SrFeSnBi (I4/mmm)

SrFeSnBi was modelled from SrMnPbBi (I4/mmm; itself made from SrMnBi2 by substitution) by replacing Mn by Fe, then replacing Pb by Sn.

VASP relaxed the cell in PBEsol, with PBE PAW potentials (Fe, Sr_sv, Sn_d, Bi_d), a 450 eV cutoff, Gaussian smearing of 0.1 eV. That geometry also served for r2SCAN (VASP). A copy was also relaxed with the machine-learned potential MACE-MPA-0.

Computing times, on virtual CPUs of a shared server
Method | k-points | One run
PBEsol (VASP) | 8×8×8 | 3.5 min on 8 CPUs
r2SCAN (VASP) | 8×8×8 | 14 min on 4 CPUs
MACE-MPA-0 | n/a | under 1 s on 1 CPU
One run is the wall time to compute the 8-atom cell from scratch, at fixed geometry with those k-points, plus any analysis of its bands, orbitals and charges, which differs between methods.

A machine-learned potential finds that this structure, once disturbed, distorts and gains at least 33 meV per atom. The density of states is a broadened average over interpolated bands, and can be 20% or more from the value at the Fermi level itself. Bulk SrFeSnBi was computed with one antiparallel order, which can lower its symmetry. At its relaxed geometry under PBEsol, the parallel order ends about 65 meV per magnetic atom higher, and no other order was tried. The k-mesh alone can make changes of about 3% in the density of states, so its trend here is hardly resolved.

Property | Method and value
Formation energy (eV/atom) | PBEsol gives −0.154, MACE-MPA-0 gives −0.098
Volume per atom (Å³) | PBEsol gives 26.37, MACE-MPA-0 gives 27.00
Density of states at E_F (states/eV per atom) | PBEsol gives 1.07, r2SCAN gives 0.59

It has no band gap in PBEsol, and the states at the Fermi level are mainly Fe d.

At 0 K, MACE-MPA-0 finds it unstable, with imaginary vibration at the zone centre (down to 50i cm⁻¹).

data_SrFeSnBi
_symmetry_space_group_name_H-M 'I4/mmm'
_symmetry_Int_Tables_number 139
_cell_length_a 4.32
_cell_length_b 4.32
_cell_length_c 22.607
_cell_angle_alpha 90
_cell_angle_beta 90
_cell_angle_gamma 90
loop_
_atom_site_label
_atom_site_fract_x
_atom_site_fract_y
_atom_site_fract_z
Fe1 0 0.5 0.25
Sr1 0 0 0.1217
Sn1 0 0.5 0
Bi1 0 0 0.3171